Computed properties of BaPtZn3 (Pm-3m)

The starting structure is a calculated one from the Open Quantum Materials Database.

The geometry is from r2SCAN (our DFT code, 500 eV cutoff) under symmetry constraints. Values from the hybrid HSE06 (our DFT code), PBEsol (VASP) and LDA+SOC (our DFT code) follow a separate relaxation.

Computing times, on virtual CPUs of a shared AMD EPYC server
Method | k-points | One run
r2SCAN (our DFT code) | 7×7×7 | 24 s on 1 CPU
PBEsol (VASP) | 7×7×7 | not given
LDA+SOC (our DFT code) | 7×7×7 | 24 s on 1 CPU
LAK (VASP) | 7×7×7 | not given
HSE06 (our DFT code) | 6×6×6 | 50 s on 2 CPUs
One run is the wall time to compute the 5-atom cell from scratch, at fixed geometry with those k-points, plus any analysis of its bands, orbitals and charges, which differs between methods.

A machine-learned potential finds that this structure, once disturbed, distorts and gains at least 24 meV per atom. HSE06 tends to make a metal's bands too wide and its moments too large, so a GGA is often nearer to measurement. The density of states is a broadened average over interpolated bands, and can be 20% or more from the value at the Fermi level itself.

The crystal is cubic, Pm-3m (No. 221), with a = 4.890 Å. Its sites are Zn 3c (0, 1/2, 1/2); Ba 1a (0, 0, 0); Pt 1b (1/2, 1/2, 1/2).

Formation energy (eV/atom): r2SCAN gives −0.504, HSE06 gives −0.533, PBEsol gives −0.397, LDA+SOC gives −0.398
Volume per atom (Å³): r2SCAN gives 23.39, HSE06 gives 23.80, PBEsol gives 22.98, LDA+SOC gives 22.12
Bulk modulus (GPa): r2SCAN gives 71, HSE06 gives 66, PBEsol gives 72
Density of states at E_F (states/eV per atom): r2SCAN gives 0.43, HSE06 gives 0.31, PBEsol gives 0.49, LDA+SOC gives 0.49
Shear modulus (GPa): r2SCAN gives 29, HSE06 gives 26, PBEsol gives 26

It has no band gap in r2SCAN, and the states at the Fermi level are mainly Ba d and Zn p. It has none in HSE06 either.

At 0 K, PBEsol in our DFT code finds a vibration that is very soft or unstable, though HSE06 finds no imaginary vibration at the zone centre.